Crystal record: TaNbMo2Co10Al2 (Imm2)

TaNbMo2Co10Al2 was modelled from TaMoCo5Al (Amm2; itself made from TaMoCo6 by substitution) by replacing 50% of the Ta by Nb in an ordered pattern.

r2SCAN: meta-GGA DFT (our DFT code), gave the structure
HSE06: hybrid DFT (our DFT code), relaxed for itself
PBEsol: plane-wave DFT (our DFT code), relaxed for itself
SevenNet-l3i5: machine-learned potential, relaxed for itself

Computing times, on virtual CPUs of a shared AMD EPYC server
Method | k-points | One run
r2SCAN (our DFT code) | 7×7×7 | 2.3 min on 2 CPUs
r2SCAN (VASP) | 7×7×7 | not given
PBEsol (our DFT code) | 7×7×7 | 3.2 min on 1 CPU
r2SCAN+rVV10 (our DFT code) | 7×7×7 | 94 s on 2 CPUs
HSE06 (our DFT code) | 7×7×7 | 2.1 min on 16 CPUs
HISS (our DFT code) | 7×7×7 | 2.4 min on 16 CPUs
SevenNet-l3i5 | n/a | under 1 s on 1 CPU
One run is the wall time to compute the 16-atom cell from scratch, at fixed geometry with those k-points, plus any analysis of its bands, orbitals and charges, which differs between methods.

The properties listed below are for a state with no moment on Co. HSE06 tends to make a metal's bands too wide and its moments too large, so a GGA is often nearer to measurement. The density of states is a broadened average over interpolated bands, and can be 20% or more from the value at the Fermi level itself.

The crystal is orthorhombic, Imm2 (No. 44), with a = 5.282 Å, b = 8.271 Å, c = 8.744 Å. Its sites are Al 2a (0, 0, 0.142), 2b (0, 1/2, 0.142); Co 4d (0, 0.250, 0.848), 8e (0.240, 0.250, 0.088), 4c (0.249, 0, 0.411), 4c (0.251, 0, 0.911); Mo 4d (0, 0.250, 0.346); Nb 2a (0, 0, 0.666); Ta 2b (1/2, 0, 0.166).

At 0 K, SevenNet-l3i5 finds almost no stiffness against one strain.

Property | Method and value
Formation energy (eV/atom) | r2SCAN gives −0.013, HSE06 gives 0.304, PBEsol gives −0.193, SevenNet-l3i5 gives −0.217
Volume per atom (Å³) | r2SCAN gives 11.94, HSE06 gives 11.77, PBEsol gives 11.82, SevenNet-l3i5 gives 12.31
Density of states within 0.4 eV of E_F (states/eV per atom) | r2SCAN gives 0.81, HSE06 gives 0.50, PBEsol gives 0.86

It has no band gap in r2SCAN, and the states at the Fermi level are mainly Co d. It has none in HSE06 or HISS either.